Relaxed structures: Pb2SnS3

Biaxial strain was applied to Pb2SnS3 in the (010) plane. Positive strain is tensile. The atoms and the rest of the lattice relaxed, so that the only stress is the imposed one.

Pb2SnS3 (Immm), relaxed in HSE06 (our DFT code):
{"group": "Immm", "cell": {"a": 4.184, "b": 5.922, "c": 12.559}, "sites": [["Pb", "4j", 0, 0.5, 0.1671], ["S", "2c", 0, 0, 0.5], ["S", "4i", 0, 0, 0.1618], ["Sn", "2b", 0, 0.5, 0.5]]}

Pb2SnS3 (Immm), relaxed in BLYP (VASP):
{"group": "Immm", "cell": {"a": 4.303, "b": 6.092, "c": 12.915}, "sites": [["Pb", "4i", 0, 0, 0.3331], ["S", "2d", 0, 0.5, 0], ["S", "4j", 0, 0.5, 0.3374], ["Sn", "2a", 0, 0, 0]]}

Pb2SnS3 (Immm), relaxed in SG4 (VASP):
{"group": "Immm", "cell": {"a": 4.12, "b": 5.833, "c": 12.373}, "sites": [["Pb", "4i", 0, 0, 0.3323], ["S", "2d", 0, 0.5, 0], ["S", "4j", 0, 0.5, 0.3393], ["Sn", "2a", 0, 0, 0]]}

Pb2SnS3 (Immm), relaxed in SCAN (VASP):
{"group": "Immm", "cell": {"a": 4.173, "b": 5.903, "c": 12.515}, "sites": [["Pb", "4i", 0, 0, 0.3328], ["S", "2d", 0, 0.5, 0], ["S", "4j", 0, 0.5, 0.3378], ["Sn", "2a", 0, 0, 0]]}

Pb2SnS3 (Immm), relaxed in HSE12s (our DFT code):
{"group": "Immm", "cell": {"a": 4.178, "b": 5.913, "c": 12.544}, "sites": [["Pb", "4j", 0, 0.5, 0.1671], ["S", "2c", 0, 0, 0.5], ["S", "4i", 0, 0, 0.1618], ["Sn", "2b", 0, 0.5, 0.5]]}

Pb2SnS3 (Immm), relaxed in AM05 (SIESTA):
{"group": "Immm", "cell": {"a": 4.172, "b": 5.905, "c": 12.524}, "sites": [["Pb", "4i", 0, 0, 0.3326], ["S", "2d", 0, 0.5, 0], ["S", "4j", 0, 0.5, 0.3387], ["Sn", "2a", 0, 0, 0]]}

Pb2SnS3 (Immm), +0.5% biaxial strain in the (010) plane, relaxed in HSE06 (our DFT code):
{"group": "Immm", "cell": {"a": 4.205, "b": 5.915, "c": 12.622}, "sites": [["Pb", "4i", 0, 0, 0.333], ["S", "2d", 0, 0.5, 0], ["S", "4j", 0, 0.5, 0.3381], ["Sn", "2a", 0, 0, 0]]}

Pb2SnS3 (Immm), +0.5% biaxial strain in the (010) plane, relaxed in PBEsol (our DFT code):
{"group": "Immm", "cell": {"a": 4.152, "b": 5.844, "c": 12.47}, "sites": [["Pb", "4i", 0, 0, 0.3324], ["S", "2d", 0, 0.5, 0], ["S", "4j", 0, 0.5, 0.3389], ["Sn", "2a", 0, 0, 0]]}

Pb2SnS3 (Immm), +0.5% biaxial strain in the (010) plane, relaxed in r2SCAN (our DFT code):
{"group": "Immm", "cell": {"a": 4.207, "b": 5.919, "c": 12.631}, "sites": [["Pb", "4i", 0, 0, 0.3329], ["S", "2d", 0, 0.5, 0], ["S", "4j", 0, 0.5, 0.3385], ["Sn", "2a", 0, 0, 0]]}

Pb2SnS3 (Immm), +0.5% biaxial strain in the (010) plane, relaxed in BLYP (VASP):
{"group": "Immm", "cell": {"a": 4.325, "b": 6.082, "c": 12.979}, "sites": [["Pb", "4j", 0, 0.5, 0.1668], ["S", "2c", 0, 0, 0.5], ["S", "4i", 0, 0, 0.1627], ["Sn", "2b", 0, 0.5, 0.5]]}

Pb2SnS3 (Immm), +0.5% biaxial strain in the (010) plane, relaxed in SG4 (VASP):
{"group": "Immm", "cell": {"a": 4.14, "b": 5.827, "c": 12.435}, "sites": [["Pb", "4i", 0, 0, 0.3323], ["S", "2d", 0, 0.5, 0], ["S", "4j", 0, 0.5, 0.3393], ["Sn", "2a", 0, 0, 0]]}

Pb2SnS3 (Immm), +0.5% biaxial strain in the (010) plane, relaxed in HSE12s (our DFT code):
{"group": "Immm", "cell": {"a": 4.198, "b": 5.906, "c": 12.608}, "sites": [["Pb", "4j", 0, 0.5, 0.167], ["S", "2c", 0, 0, 0.5], ["S", "4i", 0, 0, 0.1618], ["Sn", "2b", 0, 0.5, 0.5]]}

Pb2SnS3 (Immm), +0.5% biaxial strain in the (010) plane, relaxed in AM05 (SIESTA):
{"group": "Immm", "cell": {"a": 4.194, "b": 5.901, "c": 12.583}, "sites": [["Pb", "4j", 0, 0.5, 0.1674], ["S", "2c", 0, 0, 0.5], ["S", "4i", 0, 0, 0.1614], ["Sn", "2b", 0, 0.5, 0.5]]}

Pb2SnS3 (Immm), +1% biaxial strain in the (010) plane, relaxed in HSE06 (our DFT code):
{"group": "Immm", "cell": {"a": 4.226, "b": 5.907, "c": 12.685}, "sites": [["Pb", "4i", 0, 0, 0.3331], ["S", "2d", 0, 0.5, 0], ["S", "4j", 0, 0.5, 0.3381], ["Sn", "2a", 0, 0, 0]]}

Pb2SnS3 (Immm), +1% biaxial strain in the (010) plane, relaxed in PBEsol (our DFT code):
{"group": "Immm", "cell": {"a": 4.173, "b": 5.838, "c": 12.532}, "sites": [["Pb", "4i", 0, 0, 0.3325], ["S", "2d", 0, 0.5, 0], ["S", "4j", 0, 0.5, 0.3389], ["Sn", "2a", 0, 0, 0]]}

Pb2SnS3 (Immm), +1% biaxial strain in the (010) plane, relaxed in r2SCAN (our DFT code):
{"group": "Immm", "cell": {"a": 4.228, "b": 5.912, "c": 12.694}, "sites": [["Pb", "4j", 0, 0.5, 0.167], ["S", "2c", 0, 0, 0.5], ["S", "4i", 0, 0, 0.1616], ["Sn", "2b", 0, 0.5, 0.5]]}

Pb2SnS3 (Immm), +1% biaxial strain in the (010) plane, relaxed in BLYP (VASP):
{"group": "Immm", "cell": {"a": 4.346, "b": 6.072, "c": 13.044}, "sites": [["Pb", "4i", 0, 0, 0.3333], ["S", "2d", 0, 0.5, 0], ["S", "4j", 0, 0.5, 0.3373], ["Sn", "2a", 0, 0, 0]]}

Pb2SnS3 (Immm), +1% biaxial strain in the (010) plane, relaxed in SG4 (VASP):
{"group": "Immm", "cell": {"a": 4.161, "b": 5.822, "c": 12.497}, "sites": [["Pb", "4i", 0, 0, 0.3324], ["S", "2d", 0, 0.5, 0], ["S", "4j", 0, 0.5, 0.3393], ["Sn", "2a", 0, 0, 0]]}

Pb2SnS3 (Immm), +1% biaxial strain in the (010) plane, relaxed in HSE12s (our DFT code):
{"group": "Immm", "cell": {"a": 4.219, "b": 5.898, "c": 12.67}, "sites": [["Pb", "4i", 0, 0, 0.3331], ["S", "2d", 0, 0.5, 0], ["S", "4j", 0, 0.5, 0.3382], ["Sn", "2a", 0, 0, 0]]}

Pb2SnS3 (Immm), +1% biaxial strain in the (010) plane, relaxed in AM05 (SIESTA):
{"group": "Immm", "cell": {"a": 4.215, "b": 5.896, "c": 12.646}, "sites": [["Pb", "4i", 0, 0, 0.3327], ["S", "2d", 0, 0.5, 0], ["S", "4j", 0, 0.5, 0.3386], ["Sn", "2a", 0, 0, 0]]}

Pb2SnS3 (Immm), +1.5% biaxial strain in the (010) plane, relaxed in HSE06 (our DFT code):
{"group": "Immm", "cell": {"a": 4.246, "b": 5.9, "c": 12.748}, "sites": [["Pb", "4j", 0, 0.5, 0.1668], ["S", "2c", 0, 0, 0.5], ["S", "4i", 0, 0, 0.1619], ["Sn", "2b", 0, 0.5, 0.5]]}

Pb2SnS3 (Immm), +1.5% biaxial strain in the (010) plane, relaxed in PBEsol (our DFT code):
{"group": "Immm", "cell": {"a": 4.193, "b": 5.831, "c": 12.594}, "sites": [["Pb", "4j", 0, 0.5, 0.1674], ["S", "2c", 0, 0, 0.5], ["S", "4i", 0, 0, 0.1611], ["Sn", "2b", 0, 0.5, 0.5]]}

Pb2SnS3 (Immm), +1.5% biaxial strain in the (010) plane, relaxed in r2SCAN (our DFT code):
{"group": "Immm", "cell": {"a": 4.249, "b": 5.905, "c": 12.757}, "sites": [["Pb", "4i", 0, 0, 0.333], ["S", "2d", 0, 0.5, 0], ["S", "4j", 0, 0.5, 0.3384], ["Sn", "2a", 0, 0, 0]]}

Pb2SnS3 (Immm), +1.5% biaxial strain in the (010) plane, relaxed in BLYP (VASP):
{"group": "Immm", "cell": {"a": 4.368, "b": 6.063, "c": 13.109}, "sites": [["Pb", "4j", 0, 0.5, 0.1666], ["S", "2c", 0, 0, 0.5], ["S", "4i", 0, 0, 0.1627], ["Sn", "2b", 0, 0.5, 0.5]]}

Pb2SnS3 (Immm), +1.5% biaxial strain in the (010) plane, relaxed in SG4 (VASP):
{"group": "Immm", "cell": {"a": 4.182, "b": 5.816, "c": 12.559}, "sites": [["Pb", "4i", 0, 0, 0.3325], ["S", "2d", 0, 0.5, 0], ["S", "4j", 0, 0.5, 0.3393], ["Sn", "2a", 0, 0, 0]]}

Pb2SnS3 (Immm), +1.5% biaxial strain in the (010) plane, relaxed in SCAN (VASP):
{"group": "Immm", "cell": {"a": 4.234, "b": 5.883, "c": 12.705}, "sites": [["Pb", "4i", 0, 0, 0.333], ["S", "2d", 0, 0.5, 0], ["S", "4j", 0, 0.5, 0.3378], ["Sn", "2a", 0, 0, 0]]}

Pb2SnS3 (Immm), +1.5% biaxial strain in the (010) plane, relaxed in HSE12s (our DFT code):
{"group": "Immm", "cell": {"a": 4.24, "b": 5.891, "c": 12.733}, "sites": [["Pb", "4i", 0, 0, 0.3331], ["S", "2d", 0, 0.5, 0], ["S", "4j", 0, 0.5, 0.3382], ["Sn", "2a", 0, 0, 0]]}

Pb2SnS3 (Immm), +1.5% biaxial strain in the (010) plane, relaxed in AM05 (SIESTA):
{"group": "Immm", "cell": {"a": 4.236, "b": 5.891, "c": 12.709}, "sites": [["Pb", "4i", 0, 0, 0.3328], ["S", "2d", 0, 0.5, 0], ["S", "4j", 0, 0.5, 0.3385], ["Sn", "2a", 0, 0, 0]]}

Pb2SnS3 (Immm), +1.5% biaxial strain in the (010) plane, other dimensions held, relaxed in HSE06 (our DFT code):
{"group": "Immm", "cell": {"a": 4.246, "b": 5.922, "c": 12.748}, "sites": [["Pb", "4i", 0, 0, 0.3332], ["S", "2d", 0, 0.5, 0], ["S", "4j", 0, 0.5, 0.3381], ["Sn", "2a", 0, 0, 0]]}

Pb2SnS3 (Immm), +1.5% biaxial strain in the (010) plane, other dimensions held, relaxed in PBEsol (our DFT code):
{"group": "Immm", "cell": {"a": 4.193, "b": 5.85, "c": 12.594}, "sites": [["Pb", "4j", 0, 0.5, 0.1674], ["S", "2c", 0, 0, 0.5], ["S", "4i", 0, 0, 0.1612], ["Sn", "2b", 0, 0.5, 0.5]]}

Pb2SnS3 (Immm), +1.5% biaxial strain in the (010) plane, other dimensions held, relaxed in r2SCAN (our DFT code):
{"group": "Immm", "cell": {"a": 4.249, "b": 5.926, "c": 12.757}, "sites": [["Pb", "4i", 0, 0, 0.3331], ["S", "2d", 0, 0.5, 0], ["S", "4j", 0, 0.5, 0.3384], ["Sn", "2a", 0, 0, 0]]}

Pb2SnS3 (Immm), +1.5% biaxial strain in the (010) plane, other dimensions held, relaxed in BLYP (VASP):
{"group": "Immm", "cell": {"a": 4.368, "b": 6.092, "c": 13.109}, "sites": [["Pb", "4j", 0, 0.5, 0.1666], ["S", "2c", 0, 0, 0.5], ["S", "4i", 0, 0, 0.1627], ["Sn", "2b", 0, 0.5, 0.5]]}

Pb2SnS3 (Immm), +1.5% biaxial strain in the (010) plane, other dimensions held, relaxed in SG4 (VASP):
{"group": "Immm", "cell": {"a": 4.182, "b": 5.833, "c": 12.559}, "sites": [["Pb", "4i", 0, 0, 0.3325], ["S", "2d", 0, 0.5, 0], ["S", "4j", 0, 0.5, 0.3392], ["Sn", "2a", 0, 0, 0]]}

Pb2SnS3 (Immm), +1.5% biaxial strain in the (010) plane, other dimensions held, relaxed in HSE12s (our DFT code):
{"group": "Immm", "cell": {"a": 4.24, "b": 5.913, "c": 12.733}, "sites": [["Pb", "4i", 0, 0, 0.3332], ["S", "2d", 0, 0.5, 0], ["S", "4j", 0, 0.5, 0.3381], ["Sn", "2a", 0, 0, 0]]}

Pb2SnS3 (Immm), +1.5% biaxial strain in the (010) plane, other dimensions held, relaxed in AM05 (SIESTA):
{"group": "Immm", "cell": {"a": 4.236, "b": 5.905, "c": 12.709}, "sites": [["Pb", "4i", 0, 0, 0.3328], ["S", "2d", 0, 0.5, 0], ["S", "4j", 0, 0.5, 0.3385], ["Sn", "2a", 0, 0, 0]]}
